Relaxed structures: Na2LiRhH6

In Na2LiRhH6, one Li atom in 4 was replaced by Mg or Pb. All runs used one cell of 40 atoms, in which the atoms and the lattice relaxed.

Na2LiRhH6 (Fm-3m), relaxed in GAM (VASP):
{"group": "Fm-3m", "cell": {"a": 7.372}, "sites": [["H", "24e", 0, 0, 0.2721], ["Li", "4a", 0, 0, 0], ["Na", "8c", 0.25, 0.25, 0.25], ["Rh", "4b", 0, 0, 0.5]]}

Mg substituting for Li in Na2LiRhH6 (Fm-3m), 1 in 4, spin-polarized, relaxed in PBEsol (VASP):
{"group": "Pm-3m", "cell": {"a": 7.24}, "sites": [["H", "6e", 0, 0, 0.2694], ["H", "6f", 0.2711, 0.5, 0.5], ["H", "12h", 0, 0.2299, 0.5], ["Li", "3c", 0, 0.5, 0.5], ["Mg", "1a", 0, 0, 0], ["Na", "8g", 0.254, 0.254, 0.254], ["Rh", "1b", 0.5, 0.5, 0.5], ["Rh", "3d", 0, 0, 0.5]]}

Mg substituting for Li in Na2LiRhH6 (Fm-3m), 1 in 4, spin-polarized, relaxed in GAM (VASP):
{"group": "Pm-3m", "cell": {"a": 7.416}, "sites": [["H", "6e", 0, 0, 0.2687], ["H", "6f", 0.2734, 0.5, 0.5], ["H", "12h", 0, 0.2281, 0.5], ["Li", "3c", 0, 0.5, 0.5], ["Mg", "1a", 0, 0, 0], ["Na", "8g", 0.2543, 0.2543, 0.2543], ["Rh", "1b", 0.5, 0.5, 0.5], ["Rh", "3d", 0, 0, 0.5]]}

Mg substituting for Li in Na2LiRhH6 (Fm-3m), 1 in 4, spin-polarized, relaxed in r2SCAN (GPAW):
{"group": "Pm-3m", "cell": {"a": 7.259}, "sites": [["H", "6e", 0, 0, 0.2691], ["H", "6f", 0.2723, 0.5, 0.5], ["H", "12h", 0, 0.2289, 0.5], ["Li", "3c", 0, 0.5, 0.5], ["Mg", "1a", 0, 0, 0], ["Na", "8g", 0.2538, 0.2538, 0.2538], ["Rh", "1b", 0.5, 0.5, 0.5], ["Rh", "3d", 0, 0, 0.5]]}

Pb substituting for Li in Na2LiRhH6 (Fm-3m), 1 in 4, spin-polarized, relaxed in PBEsol (VASP):
40
Lattice="-7.3668 -0.0044 -0.0092 0.0092 0.0044 7.3668 0.0044 7.3626 0.0044" pbc="T T T"
Rh -3.68 0 0.002
H -5.296 0.331 -0.002
H -3.453 1.661 0.005
Li -3.684 3.683 0.01
Rh -0.003 3.701 0.009
H -1.668 3.887 0.02
H -3.921 5.709 0.005
H -2.084 6.936 0.017
H -7.082 5.3 0.287
H -3.686 0.004 1.676
H -0.014 3.508 1.673
Na -5.456 1.905 1.913
Na -1.904 1.92 1.913
Na -5.44 5.482 1.929
Na -1.895 5.453 1.921
H -3.685 3.689 2.015
H -0.005 0.335 2.082
H 0.002 5.714 3.458
H -5.693 0.004 3.683
Li -3.684 0.004 3.685
H -1.675 0.005 3.701
Rh 0 0.004 3.698
H -3.689 2.016 3.68
Li -7.359 3.683 3.685
H -5.355 3.689 3.684
Rh -3.684 3.687 3.685
H -2.012 3.685 3.685
H -3.681 5.358 3.688
H 0.002 1.665 3.925
H -7.352 6.936 5.286
Na -1.936 1.911 5.433
H -3.685 3.685 5.357
Na -1.92 5.454 5.449
Na -5.457 1.92 5.465
Na -5.448 5.453 5.475
H -3.668 0.005 5.694
H -7.35 3.887 5.702
H -0.283 2.109 7.086
Pb -0.023 0.025 7.346
H -5.696 3.508 7.355
